Relaxed structures from a DFT study of interstitial P in SiO2 (P3221)

They can include metastable forms and reference structures, such as a clean host or a free molecule. Learned potentials proposed many of the starting structures, and made any amorphous part.

A periodic cell (48 O, 1 P and 24 Si atoms, charge -1), relaxed in HSE06:
73
Lattice="-4.9196 -8.521 0 -9.8392 0 0 0 0 -10.8317" pbc="T T T"
Si -6.013 -1.832 -10.795
O -9.526 -1.836 -10.263
O -12.126 -5.978 -10.074
O -7.319 -5.872 -10.031
O -4.628 -1.601 -10.025
O -4.753 -6.702 -9.773
O -7.057 -2.501 -9.752
O -9.664 -6.797 -9.681
O -2.157 -2.479 -9.706
Si -6.174 -6.446 -9.066
Si -8.52 -2.309 -9.109
Si -11.072 -6.508 -8.993
Si -3.579 -2.255 -9.002
O -9.05 -3.68 -8.457
O -11.534 -7.913 -8.36
O -6.642 -7.852 -8.428
O -4.108 -3.654 -8.412
O -5.989 -5.359 -7.882
O -8.443 -1.217 -7.92
O -10.957 -5.377 -7.84
O -3.434 -1.245 -7.765
Si -9.977 -4.237 -7.262
Si -7.501 -8.518 -7.244
Si -5.004 -4.277 -7.225
Si -7.536 -0.078 -7.242
O -8.584 -7.466 -6.673
O -13.424 -7.474 -6.634
O -10.825 -3.052 -6.584
O -5.856 -3.129 -6.488
O -4.034 -4.951 -6.13
O -9.018 -4.887 -6.145
O -6.606 -0.676 -6.07
O -1.558 -0.534 -6.119
Si -8.502 -6.294 -5.57
Si -13.39 -6.342 -5.49
Si -6.006 -1.99 -5.353
Si -10.934 -1.918 -5.429
O -6.938 -6.143 -5.22
O -11.904 -6.17 -4.902
O -9.483 -1.689 -4.758
O -4.61 -1.623 -4.659
O -4.544 -6.821 -4.322
O -9.414 -6.69 -4.299
O -2.143 -2.413 -4.325
O -7.052 -2.512 -4.232
Si -6.104 -6.662 -3.923
Si -10.893 -6.507 -3.688
Si -8.489 -2.17 -3.58
Si -3.519 -2.085 -3.529
O -6.728 -8.063 -3.399
O -4.029 -3.534 -2.977
O -11.353 -7.856 -2.943
O -9.05 -3.498 -2.882
O -10.928 -5.291 -2.641
O -8.351 -1.019 -2.461
O -3.363 -1.041 -2.349
P -6.605 -5.489 -2.19
Si -12.352 -8.395 -1.795
Si -7.284 -8.246 -1.814
Si -10.045 -4.216 -1.837
Si -4.965 -4.081 -1.783
O -6.202 -6.85 -1.357
O -13.265 -7.207 -1.235
O -11.029 -3.115 -1.21
O -5.769 -2.796 -1.211
O -8.57 -7.427 -1.123
O -1.573 -0.59 -0.666
O -9.282 -4.911 -0.611
O -4.073 -4.727 -0.594
O -6.605 -0.451 -0.535
Si -1.171 -1.988 -0.058
Si -8.663 -6.276 -0.005
Si -3.681 -6.18 -0.022

A periodic cell (48 O, 1 P and 24 Si atoms, charge -2, net moment 1 μB), relaxed in HSE06:
73
Lattice="-4.9196 -8.521 0 -9.8392 0 0 0 0 -10.8317" pbc="T T T"
Si -13.479 -6.359 -10.816
Si -8.558 -6.328 -10.811
Si -1.129 -1.893 -10.758
Si -6.141 -1.979 -10.694
O -7.123 -6.153 -10.113
O -12.078 -6.101 -10.086
O -4.668 -1.754 -10.087
O -9.566 -1.505 -10.074
O -4.7 -7.024 -9.812
O -9.615 -6.834 -9.721
O -2.194 -2.379 -9.644
O -7.15 -2.415 -9.529
Si -6.041 -6.657 -9.016
Si -11.032 -6.613 -8.953
Si -3.642 -2.236 -8.935
Si -8.589 -2.048 -8.888
O -9.215 -3.479 -8.494
O -6.588 -7.982 -8.285
O -4.099 -3.622 -8.281
O -11.417 -7.971 -8.249
O -5.861 -5.495 -7.949
O -10.84 -5.413 -7.887
O -3.568 -1.12 -7.779
O -8.526 -1.047 -7.653
Si -9.957 -4.226 -7.291
O -13.35 -7.003 -7.088
Si -4.965 -4.42 -7.14
Si -2.619 -0.018 -7.11
Si -12.411 -8.436 -6.936
O -8.406 -7.353 -6.452
O -6.074 -3.476 -6.466
O -10.917 -3.176 -6.539
O -6.27 -0.99 -6.455
O -8.8 -4.768 -6.313
O -4.061 -4.947 -5.962
O -1.734 -0.699 -5.948
Si -13.252 -6.459 -5.498
Si -8.348 -6.059 -5.476
Si -6.036 -2.201 -5.486
Si -11 -2.086 -5.362
O -12.627 -8.068 -5.28
O -6.87 -5.921 -4.876
O -11.88 -5.7 -4.851
O -4.561 -2.096 -4.803
O -9.563 -1.822 -4.724
O -7.1 -2.511 -4.282
O -4.484 -6.664 -4.206
O -9.333 -6.166 -4.23
O -2.103 -2.634 -4.178
Si -5.934 -6.413 -3.65
Si -10.88 -6.229 -3.725
Si -8.52 -2.255 -3.585
Si -3.566 -2.347 -3.582
P -11.009 -8.349 -3.395
O -6.55 -7.768 -2.995
O -9 -3.629 -2.888
O -4.037 -3.585 -2.684
O -3.438 -1.082 -2.584
O -5.992 -5.307 -2.456
O -10.944 -5.292 -2.384
O -8.542 -1.193 -2.364
Si -7.475 -8.464 -1.881
Si -7.519 -0.054 -1.813
Si -9.936 -4.226 -1.726
Si -5.084 -4.245 -1.665
O -13.313 -7.331 -1.259
O -8.459 -7.394 -1.189
O -10.803 -3.078 -1.005
O -6.045 -3.129 -1.004
O -1.659 -0.587 -0.704
O -9.005 -4.913 -0.603
O -4.232 -4.946 -0.49
O -6.705 -0.627 -0.517

A periodic cell (48 O, 1 P and 24 Si atoms, charge -3), relaxed in HSE06:
73
Lattice="-4.9196 -8.521 0 -9.8392 0 0 0 0 -10.8317" pbc="T T T"
Si -8.527 -6.203 -10.775
Si -10.906 -2.03 -10.819
O -7.041 -5.929 -10.201
O -4.551 -1.754 -10.153
O -9.472 -1.8 -10.132
O -11.944 -6.083 -10.045
O -4.476 -6.753 -9.686
O -6.987 -2.585 -9.72
O -2.077 -2.523 -9.637
O -9.438 -6.726 -9.53
Si -5.918 -6.409 -9.135
Si -8.415 -2.288 -9.042
Si -3.516 -2.19 -9.009
Si -10.91 -6.484 -8.924
O -6.446 -7.787 -8.451
O -8.902 -3.612 -8.254
O -11.341 -7.847 -8.175
O -4.03 -3.486 -8.223
O -5.93 -5.266 -7.966
O -8.353 -1.091 -7.975
O -3.411 -0.991 -7.935
O -10.864 -5.293 -7.828
Si -7.386 -8.373 -7.301
Si -12.474 -8.456 -7.213
Si -5.054 -4.17 -7.196
Si -9.912 -4.206 -7.138
O -13.516 -7.338 -6.716
O -8.263 -7.199 -6.676
O -10.833 -3.018 -6.555
O -6.005 -3.049 -6.526
O -1.562 -0.508 -6.134
O -4.191 -4.86 -6.033
O -6.851 -0.622 -5.953
O -9.091 -4.867 -5.929
Si -3.702 -6.292 -5.468
Si -8.69 -6.345 -5.36
Si -1.15 -1.885 -5.414
Si -6.186 -1.944 -5.344
O -12.076 -6.17 -4.89
O -4.736 -1.486 -4.814
O -9.89 -7.133 -4.7
O -9.595 -1.66 -4.66
O -7.342 -6.08 -4.504
O -4.81 -6.83 -4.43
O -2.301 -2.326 -4.39
O -7.184 -2.553 -4.239
Si -3.738 -2.084 -3.687
Si -11.107 -6.612 -3.572
Si -6.122 -6.514 -3.545
Si -8.628 -2.325 -3.525
O -4.451 -3.417 -3.244
O -11.602 -8.092 -3.004
O -9.27 -3.666 -3.006
O -6.54 -7.905 -2.84
O -9.9 -5.935 -2.682
O -5.798 -5.426 -2.435
O -3.522 -1.091 -2.427
O -8.464 -1.294 -2.306
P -12.353 -5.254 -2.099
Si -10.209 -4.488 -1.864
Si -4.716 -4.314 -1.845
Si -7.535 -0.1 -1.743
Si -2.577 -0.001 -1.703
O -5.774 -3.116 -1.242
O -10.778 -3.035 -1.173
O -13.454 -7.641 -0.963
O -8.412 -7.43 -0.985
O -9.196 -4.888 -0.555
O -6.508 -0.684 -0.627
O -1.657 -0.639 -0.55
O -4.422 -4.84 -0.275
Si -13.301 -6.196 -0.138
Si -5.957 -2.085 -0.058

A periodic cell (48 O, 1 P and 24 Si atoms, charge +2, net moment 1 μB), relaxed in DD-RSH-CAM:
73
Lattice="-4.9196 -8.521 0 -9.8392 0 0 0 0 -10.8317" pbc="T T T"
Si -6.224 -1.95 -10.745
O -12.156 -6.436 -10.437
O -9.718 -7.152 -10.107
Si -11.203 -7.627 -9.994
O -9.872 -1.877 -9.958
O -7.372 -6.017 -9.911
O -2.556 -2.448 -9.887
O -4.944 -1.5 -9.936
O -4.846 -6.723 -9.812
O -7.379 -2.498 -9.838
Si -6.2 -6.548 -8.983
Si -8.735 -2.369 -8.988
Si -3.808 -2.109 -8.982
O -11.585 -8.217 -8.59
O -4.493 -3.433 -8.38
O -6.585 -7.928 -8.316
O -9.079 -3.773 -8.307
P -12.303 -5.007 -8.054
O -5.95 -5.492 -7.797
O -8.525 -1.294 -7.831
O -3.456 -1.158 -7.771
O -10.956 -5.376 -7.391
Si -7.444 -0.26 -7.302
Si -5.068 -4.335 -7.216
Si -2.534 -0.02 -7.128
Si -9.831 -4.239 -6.987
O -3.64 -5.067 -6.613
O -13.093 -7.586 -6.534
O -8.378 -7.433 -6.462
O -10.639 -3.033 -6.377
O -6.446 -0.995 -6.313
O -5.772 -3.528 -6.087
O -1.552 -0.602 -6.018
O -8.904 -4.938 -5.942
Si -13.256 -6.374 -5.534
Si -8.489 -6.342 -5.31
Si -5.982 -2.138 -5.307
Si -10.864 -1.901 -5.277
O -11.938 -6.064 -4.74
O -4.595 -1.708 -4.677
O -7.104 -6.061 -4.625
O -4.62 -6.467 -4.54
O -9.498 -1.623 -4.501
O -2.118 -2.429 -4.255
O -9.547 -6.814 -4.214
O -7.061 -2.436 -4.181
Si -10.948 -6.488 -3.56
Si -5.933 -6.365 -3.623
Si -3.507 -2.078 -3.572
Si -8.463 -2.253 -3.463
O -6.199 -7.752 -2.884
O -11.519 -7.797 -2.812
O -9.006 -3.596 -2.821
O -3.977 -3.368 -2.773
O -5.819 -5.171 -2.568
O -3.347 -0.841 -2.595
O -10.886 -5.332 -2.483
O -8.231 -1.243 -2.23
Si -7.276 -8.356 -1.871
Si -12.535 -8.404 -1.777
Si -4.98 -4.074 -1.783
Si -10.009 -4.226 -1.747
O -13.653 -7.387 -1.314
O -8.143 -7.152 -1.301
O -10.966 -3.114 -1.132
O -5.909 -2.922 -1.112
O -1.634 -0.598 -0.672
O -9.197 -4.91 -0.551
O -4.173 -4.838 -0.625
O -6.696 -0.326 -0.362
Si -8.595 -6.291 -0.052
Si -3.837 -6.304 -0.126
Si -1.345 -2.011 -0.005

A periodic cell (48 O, 1 P and 24 Si atoms, net moment 1 μB), relaxed in DD-RSH-CAM:
73
Lattice="-4.9196 -8.521 0 -9.8392 0 0 0 0 -10.8317" pbc="T T T"
Si -8.494 -6.262 -10.817
Si -10.861 -2.096 -10.789
O -6.691 -0.876 -10.78
Si -6.064 -2.318 -10.504
O -12.095 -6.161 -10.209
O -4.559 -2.037 -10.098
O -9.416 -1.949 -10.133
O -7.174 -5.88 -10.022
O -9.599 -6.732 -9.762
O -4.729 -6.687 -9.708
O -2.055 -2.509 -9.642
O -7.03 -2.856 -9.373
Si -11.02 -6.502 -9.075
Si -6.111 -6.411 -8.969
Si -3.481 -2.32 -8.969
Si -8.47 -2.323 -8.898
O -11.432 -7.817 -8.29
O -6.587 -7.776 -8.305
O -3.993 -3.633 -8.244
O -9.071 -3.568 -8.146
O -10.935 -5.324 -8.007
O -5.968 -5.288 -7.855
O -8.351 -1.062 -7.928
O -3.441 -1.111 -7.935
Si -12.396 -8.464 -7.205
Si -7.482 -8.518 -7.218
Si -10.056 -4.307 -7.161
Si -5.056 -4.174 -7.19
O -13.316 -7.331 -6.554
O -8.434 -7.468 -6.503
O -11.014 -3.226 -6.501
O -5.929 -3.015 -6.542
O -9.152 -5.024 -6.057
O -1.642 -0.69 -6.12
O -6.594 -0.591 -6.05
O -4.228 -4.836 -6.032
Si -3.612 -6.168 -5.466
Si -8.598 -6.353 -5.381
Si -1.217 -2.058 -5.425
Si -6.086 -1.937 -5.376
O -11.999 -5.679 -4.98
O -9.615 -1.847 -4.795
O -7.203 -6.108 -4.65
O -4.701 -1.672 -4.633
O -9.698 -6.815 -4.318
O -4.636 -6.643 -4.336
O -2.254 -2.474 -4.296
O -7.147 -2.443 -4.297
Si -11.123 -6.32 -3.818
Si -6.04 -6.459 -3.609
Si -8.583 -2.223 -3.646
Si -3.621 -2.144 -3.556
O -12.072 -7.541 -3.447
O -6.36 -7.834 -2.873
O -9.041 -3.569 -2.934
O -4.161 -3.434 -2.803
O -10.911 -5.338 -2.581
O -8.556 -1.039 -2.576
O -5.941 -5.289 -2.529
O -3.327 -1.007 -2.488
Si -12.676 -8.248 -2.153
Si -7.268 -8.514 -1.755
Si -9.959 -4.284 -1.848
Si -5.073 -4.206 -1.756
O -13.604 -7.332 -1.224
O -10.858 -3.218 -1.089
P -5.907 -0.065 -1.117
O -8.106 -7.383 -1.034
O -6.069 -3.222 -0.983
O -9.037 -4.999 -0.773
O -4.132 -4.873 -0.654
O -1.472 -0.736 -0.65
Si -3.709 -6.272 -0.024

A periodic cell (48 O, 1 P and 24 Si atoms, charge -1), relaxed in DD-RSH-CAM:
73
Lattice="-4.9196 -8.521 0 -9.8392 0 0 0 0 -10.8317" pbc="T T T"
Si -6.044 -1.856 -10.791
O -9.604 -1.834 -10.198
O -12.176 -6.023 -10.024
O -7.349 -5.924 -10.011
O -4.717 -1.603 -9.965
O -4.799 -6.675 -9.796
O -7.135 -2.491 -9.808
O -2.247 -2.44 -9.792
O -9.708 -6.78 -9.741
Si -6.183 -6.423 -9.058
Si -8.545 -2.272 -9.105
Si -11.066 -6.489 -8.998
Si -3.609 -2.222 -9.015
O -6.617 -7.792 -8.361
O -9.046 -3.602 -8.396
O -4.106 -3.593 -8.379
O -11.474 -7.862 -8.305
O -8.386 -1.155 -7.978
O -10.916 -5.33 -7.903
O -5.966 -5.308 -7.93
O -3.386 -1.203 -7.825
Si -9.963 -4.232 -7.258
Si -7.472 -8.518 -7.237
Si -4.977 -4.278 -7.233
Si -7.477 -0.076 -7.247
O -13.347 -7.517 -6.585
O -8.552 -7.511 -6.631
O -10.801 -3.095 -6.523
O -5.799 -3.182 -6.424
O -4.006 -5.015 -6.209
O -9.022 -4.949 -6.197
O -6.568 -0.745 -6.127
O -1.553 -0.59 -6.145
Si -8.527 -6.321 -5.575
Si -13.394 -6.36 -5.498
Si -1.123 -1.944 -5.414
Si -6.014 -2.022 -5.35
O -6.994 -6.149 -5.194
O -11.96 -6.159 -4.842
O -9.556 -1.716 -4.695
O -4.673 -1.644 -4.593
O -4.601 -6.806 -4.393
O -2.216 -2.389 -4.359
O -9.472 -6.683 -4.344
O -7.115 -2.492 -4.289
Si -6.126 -6.663 -3.948
Si -10.906 -6.467 -3.682
Si -8.502 -2.146 -3.579
Si -3.545 -2.072 -3.516
O -6.73 -8.036 -3.393
O -11.352 -7.767 -2.884
O -4.023 -3.499 -2.928
O -9.005 -3.44 -2.817
O -10.86 -5.233 -2.686
O -8.305 -0.969 -2.525
O -3.342 -1.018 -2.373
P -6.55 -5.513 -2.19
Si -12.339 -8.387 -1.795
Si -7.265 -8.248 -1.823
Si -9.997 -4.207 -1.832
Si -4.929 -4.089 -1.758
O -6.196 -6.865 -1.374
O -13.257 -7.256 -1.174
O -10.973 -3.147 -1.169
O -8.526 -7.454 -1.101
O -5.727 -2.847 -1.144
O -9.246 -4.954 -0.653
O -1.538 -0.627 -0.741
O -4.041 -4.781 -0.622
O -6.604 -0.509 -0.587
Si -1.19 -1.994 -0.072
Si -8.663 -6.3 -0.016
Si -3.691 -6.209 -0.006

A periodic cell (48 O, 1 P and 24 Si atoms, charge -2, net moment 1 μB), relaxed in DD-RSH-CAM:
73
Lattice="-4.9196 -8.521 0 -9.8392 0 0 0 0 -10.8317" pbc="T T T"
Si -13.501 -6.384 -10.799
Si -8.58 -6.364 -10.807
Si -1.137 -1.922 -10.759
Si -6.155 -2.034 -10.685
O -12.15 -6.157 -10.009
O -7.206 -6.16 -10.038
O -4.725 -1.785 -10.035
O -9.623 -1.513 -10.033
O -4.786 -6.98 -9.854
O -9.69 -6.83 -9.781
O -2.248 -2.36 -9.694
O -7.21 -2.416 -9.571
Si -6.067 -6.605 -9.001
Si -11.043 -6.608 -8.938
Si -3.651 -2.205 -8.932
Si -8.606 -2.029 -8.893
O -9.213 -3.431 -8.447
O -11.357 -7.928 -8.167
O -6.562 -7.892 -8.21
O -4.077 -3.545 -8.207
O -5.817 -5.414 -8.009
O -10.804 -5.383 -7.942
O -3.523 -1.054 -7.843
O -8.49 -1.008 -7.705
Si -9.918 -4.246 -7.297
O -13.346 -7.022 -7.101
Si -4.951 -4.392 -7.135
Si -2.584 -0.015 -7.104
Si -12.399 -8.433 -6.94
O -10.842 -3.249 -6.473
O -6.315 -1.027 -6.452
O -8.36 -7.409 -6.374
O -8.752 -4.852 -6.4
O -6.04 -3.486 -6.417
O -4.072 -4.989 -5.998
O -1.712 -0.782 -6.015
Si -13.27 -6.482 -5.529
Si -8.35 -6.08 -5.481
Si -6.065 -2.204 -5.475
Si -11.008 -2.128 -5.364
O -12.604 -8.051 -5.327
O -6.923 -5.921 -4.816
O -11.952 -5.705 -4.838
O -4.63 -2.088 -4.75
O -9.623 -1.839 -4.663
O -4.536 -6.712 -4.297
O -9.403 -6.103 -4.312
O -7.152 -2.477 -4.31
O -2.172 -2.635 -4.241
Si -10.91 -6.17 -3.759
Si -5.925 -6.4 -3.662
Si -3.583 -2.306 -3.591
Si -8.537 -2.24 -3.58
P -10.98 -8.274 -3.325
O -6.523 -7.701 -2.932
O -8.981 -3.587 -2.846
O -3.38 -1.021 -2.663
O -4.018 -3.484 -2.626
O -5.884 -5.268 -2.519
O -10.927 -5.226 -2.446
O -8.52 -1.168 -2.395
Si -7.433 -8.468 -1.883
Si -7.515 -0.079 -1.782
Si -9.912 -4.232 -1.73
Si -5.028 -4.24 -1.668
O -13.287 -7.391 -1.183
O -8.401 -7.458 -1.125
O -6.003 -3.201 -0.943
O -10.743 -3.128 -0.941
O -1.629 -0.665 -0.769
O -9 -4.998 -0.673
O -4.176 -4.99 -0.552
O -6.697 -0.717 -0.552

A periodic cell (48 O, 1 P and 24 Si atoms, charge -3), relaxed in DD-RSH-CAM:
73
Lattice="-4.9196 -8.521 0 -9.8392 0 0 0 0 -10.8317" pbc="T T T"
Si -8.542 -6.231 -10.786
Si -10.937 -2.037 -10.814
O -7.097 -5.97 -10.155
O -4.64 -1.779 -10.089
O -12.032 -6.084 -9.971
O -9.569 -1.784 -10.047
O -7.08 -2.583 -9.8
O -4.542 -6.793 -9.721
O -2.163 -2.502 -9.7
O -9.509 -6.726 -9.599
Si -5.94 -6.404 -9.133
Si -8.442 -2.251 -9.048
Si -3.55 -2.167 -9.008
Si -10.928 -6.452 -8.93
O -6.451 -7.728 -8.381
O -8.883 -3.532 -8.2
O -4.021 -3.427 -8.17
O -11.32 -7.768 -8.116
O -5.874 -5.227 -8.027
O -8.276 -1.038 -8.044
O -3.385 -0.955 -7.987
O -10.797 -5.244 -7.892
Si -7.372 -8.39 -7.29
Si -12.43 -8.455 -7.215
Si -5.021 -4.181 -7.197
Si -9.869 -4.207 -7.138
O -13.477 -7.398 -6.662
O -8.249 -7.284 -6.598
O -10.791 -3.081 -6.489
O -5.966 -3.117 -6.466
O -1.544 -0.59 -6.194
O -4.157 -4.924 -6.094
O -9.051 -4.929 -5.99
O -6.806 -0.69 -6.019
Si -3.713 -6.326 -5.468
Si -8.693 -6.37 -5.354
Si -1.158 -1.921 -5.413
Si -6.188 -1.98 -5.348
O -12.129 -6.2 -4.842
O -4.778 -1.519 -4.771
O -9.924 -7.092 -4.706
O -9.645 -1.678 -4.623
O -4.864 -6.808 -4.478
O -7.381 -6.111 -4.471
O -2.344 -2.308 -4.433
O -7.231 -2.526 -4.277
Si -3.737 -2.063 -3.685
Si -11.109 -6.583 -3.573
Si -6.129 -6.487 -3.554
Si -8.636 -2.296 -3.526
O -4.398 -3.369 -3.167
O -11.561 -8.037 -2.959
O -9.247 -3.608 -2.951
O -6.506 -7.839 -2.791
O -9.9 -5.868 -2.742
O -5.765 -5.37 -2.513
O -3.476 -1.026 -2.497
O -8.43 -1.233 -2.366
P -12.321 -5.243 -2.069
Si -10.17 -4.473 -1.857
Si -4.702 -4.317 -1.838
Si -7.473 -8.502 -1.719
Si -7.5 -0.091 -1.749
O -5.734 -3.144 -1.199
O -10.707 -3.063 -1.109
O -8.388 -7.444 -0.981
O -13.386 -7.654 -0.935
O -6.498 -0.733 -0.676
O -9.172 -4.932 -0.59
O -1.666 -0.683 -0.604
O -4.477 -4.931 -0.311
Si -13.334 -6.23 -0.112
Si -5.989 -2.108 -0.06

A periodic cell (48 O and 24 Si atoms), relaxed in DD-RSH-CAM:
72
Lattice="-4.9196 -8.521 0 -9.8392 0 0 0 0 -10.8317" pbc="T T T"
Si -3.675 -6.296 -10.83
Si -1.2 -2.042 -10.828
O -9.619 -1.796 -10.154
O -4.694 -1.784 -10.152
O -12.128 -6.021 -10.104
O -7.186 -6.013 -10.128
O -4.74 -6.772 -9.747
O -9.658 -6.713 -9.75
O -7.155 -2.487 -9.727
O -2.239 -2.472 -9.698
Si -11.05 -6.473 -9.022
Si -6.132 -6.494 -9.038
Si -8.567 -2.232 -9.038
Si -3.661 -2.232 -9.025
O -6.636 -7.836 -8.351
O -11.506 -7.823 -8.318
O -9.046 -3.569 -8.322
O -4.156 -3.573 -8.331
O -5.974 -5.368 -7.923
O -10.904 -5.331 -7.922
O -8.44 -1.079 -7.948
O -3.549 -1.093 -7.917
Si -9.968 -4.257 -7.22
Si -5.056 -4.276 -7.221
Si -7.509 -0.009 -7.229
Si -2.619 0 -7.233
O -13.352 -7.453 -6.512
O -8.462 -7.443 -6.519
O -10.877 -3.164 -6.511
O -5.987 -3.211 -6.496
O -9.053 -4.955 -6.121
O -4.111 -4.959 -6.136
O -6.587 -0.717 -6.139
O -1.674 -0.68 -6.147
Si -8.573 -6.297 -5.418
Si -3.644 -6.302 -5.42
Si -6.131 -2.055 -5.411
Si -1.195 -2.011 -5.426
O -7.158 -6.055 -4.735
O -12.077 -6.046 -4.723
O -4.733 -1.806 -4.699
O -9.644 -1.734 -4.707
O -9.618 -6.743 -4.302
O -4.701 -6.738 -4.313
O -7.2 -2.484 -4.314
O -2.259 -2.46 -4.332
Si -11.03 -6.499 -3.613
Si -6.106 -6.471 -3.618
Si -8.597 -2.215 -3.608
Si -3.65 -2.214 -3.613
O -11.517 -7.846 -2.918
O -6.572 -7.793 -2.869
O -9.107 -3.556 -2.924
O -4.08 -3.55 -2.869
O -5.978 -5.289 -2.562
O -10.91 -5.365 -2.504
O -8.446 -1.091 -2.489
O -3.517 -1.045 -2.54
Si -7.511 -8.507 -1.801
Si -9.996 -4.261 -1.815
Si -5.052 -4.238 -1.813
Si -7.513 -0.002 -1.802
O -13.344 -7.423 -1.109
O -8.439 -7.434 -1.083
O -10.929 -3.201 -1.086
O -5.982 -3.151 -1.123
O -4.174 -4.96 -0.698
O -9.045 -4.941 -0.733
O -6.593 -0.676 -0.691
O -1.683 -0.708 -0.711
Si -8.584 -6.274 -0.004
Si -6.108 -2.025 -0.004

A periodic cell (48 O, 1 P and 24 Si atoms, charge +3), relaxed in HSE06:
73
Lattice="-4.9196 -8.521 0 -9.8392 0 0 0 0 -10.8317" pbc="T T T"
Si -6.134 -2.037 -10.718
O -12.102 -6.453 -10.441
Si -11.104 -7.644 -10.055
O -9.613 -7.155 -10.119
O -9.626 -1.692 -10.117
O -7.273 -5.956 -9.986
O -4.761 -1.603 -10.024
O -4.78 -6.823 -9.778
O -2.264 -2.437 -9.748
O -7.208 -2.527 -9.645
Si -6.172 -6.566 -9.004
Si -8.676 -2.292 -8.987
Si -3.634 -2.148 -8.991
O -11.432 -8.201 -8.588
O -4.191 -3.581 -8.443
O -6.614 -7.936 -8.317
O -9.222 -3.667 -8.344
P -12.599 -5.712 -7.859
O -5.919 -5.476 -7.815
O -8.509 -1.183 -7.791
O -3.503 -1.18 -7.726
O -11.18 -5.278 -7.532
Si -5.067 -4.255 -7.288
Si -7.35 -0.201 -7.317
Si -7.52 -8.508 -7.109
Si -10.023 -4.146 -7.041
O -12.851 -7.205 -6.743
O -8.506 -7.373 -6.535
O -3.712 -5.016 -6.462
O -10.872 -2.966 -6.407
O -5.832 -3.288 -6.329
O -6.504 -0.748 -6.102
O -9.098 -4.888 -5.992
O -1.618 -0.49 -5.932
Si -13.281 -6.289 -5.364
Si -8.559 -6.272 -5.362
Si -5.978 -2.05 -5.29
Si -1.082 -1.84 -5.241
O -7.105 -5.974 -4.759
O -4.557 -1.678 -4.68
O -11.958 -5.987 -4.592
O -9.455 -1.633 -4.592
O -4.67 -6.717 -4.524
O -9.529 -6.781 -4.178
O -7.029 -2.53 -4.189
O -2.085 -2.367 -4.107
Si -6.054 -6.474 -3.667
Si -8.471 -2.326 -3.512
Si -3.546 -2.115 -3.498
Si -10.918 -6.513 -3.447
O -6.395 -7.907 -3.033
O -9.05 -3.706 -2.936
O -4.05 -3.505 -2.869
O -11.483 -7.906 -2.833
O -5.875 -5.328 -2.551
O -3.53 -0.955 -2.384
O -10.914 -5.412 -2.292
O -8.251 -1.352 -2.223
Si -7.4 -8.376 -1.855
Si -12.522 -8.507 -1.782
Si -5.03 -4.182 -1.806
Si -10.01 -4.197 -1.728
O -8.186 -7.044 -1.409
O -13.645 -7.462 -1.333
O -10.926 -2.986 -1.201
O -5.973 -3.027 -1.121
O -4.168 -4.887 -0.629
O -1.67 -0.472 -0.605
O -9.154 -4.779 -0.483
O -6.635 -0.401 -0.356
Si -3.812 -6.366 -0.141
Si -8.545 -6.21 -0.089
Si -1.208 -1.898 -0.019

A periodic cell (48 O, 1 P and 24 Si atoms, charge +1), relaxed in HSE06:
73
Lattice="-4.9196 -8.521 0 -9.8392 0 0 0 0 -10.8317" pbc="T T T"
Si -10.752 -2.187 -10.822
Si -8.597 -6.376 -10.726
Si -5.953 -2.035 -10.691
O -12.377 -5.889 -10.314
O -9.281 -1.958 -10.205
O -4.48 -1.678 -10.164
O -5.034 -6.567 -10.054
O -9.93 -6.712 -9.922
O -7.488 -5.768 -9.751
O -1.946 -2.179 -9.608
O -6.87 -2.554 -9.473
Si -11.318 -6.383 -9.205
Si -6.2 -6.329 -8.985
Si -3.427 -2.132 -9.029
Si -8.379 -2.371 -8.927
O -11.865 -7.75 -8.564
O -3.831 -3.613 -8.532
O -6.516 -7.741 -8.281
O -8.941 -3.735 -8.282
O -11.081 -5.278 -8.05
O -5.815 -5.237 -7.875
O -8.399 -1.236 -7.769
O -3.42 -1.081 -7.807
Si -12.467 -8.481 -7.274
Si -10.067 -4.297 -7.274
Si -4.779 -4.141 -7.349
Si -7.391 -8.471 -7.149
O -5.542 -2.844 -6.772
O -10.883 -3.058 -6.648
O -13.408 -7.461 -6.467
O -8.395 -7.416 -6.47
O -6.32 -0.402 -6.311
O -3.924 -4.826 -6.17
O -1.454 -0.559 -6.052
O -9.36 -5.053 -6.032
Si -5.535 -1.649 -5.711
Si -10.815 -1.976 -5.463
Si -3.83 -6.257 -5.444
Si -8.935 -6.436 -5.337
O -4.125 -1.33 -5.03
O -9.343 -1.884 -4.771
O -5.215 -6.601 -4.682
O -10.125 -7.027 -4.456
P -7.063 -3.662 -4.475
O -6.349 -2.234 -4.402
O -12.533 -6.074 -4.341
O -7.781 -6.172 -4.236
O -1.941 -2.409 -4.244
Si -3.342 -1.857 -3.714
Si -6.328 -6.277 -3.61
Si -11.384 -6.796 -3.494
Si -8.786 -2.667 -3.456
O -6.12 -4.643 -3.126
O -11.834 -8.255 -3.007
O -9.776 -3.843 -3.032
O -4.048 -3.07 -2.917
O -3.179 -0.592 -2.743
O -6.279 -7.246 -2.353
O -11.117 -5.879 -2.192
O -8.449 -1.665 -2.244
Si -4.982 -3.998 -2.023
Si -10.193 -4.655 -1.715
Si -7.649 -0.352 -1.718
Si -7.148 -8.428 -1.642
O -4.229 -5.239 -1.387
O -13.519 -7.757 -1.071
O -8.865 -5.265 -1.034
O -5.86 -3.216 -0.965
O -1.235 -1 -1.027
O -10.91 -3.622 -0.716
O -6.575 -0.755 -0.593
O -8.063 -7.757 -0.521
Si -3.851 -6.371 -0.279
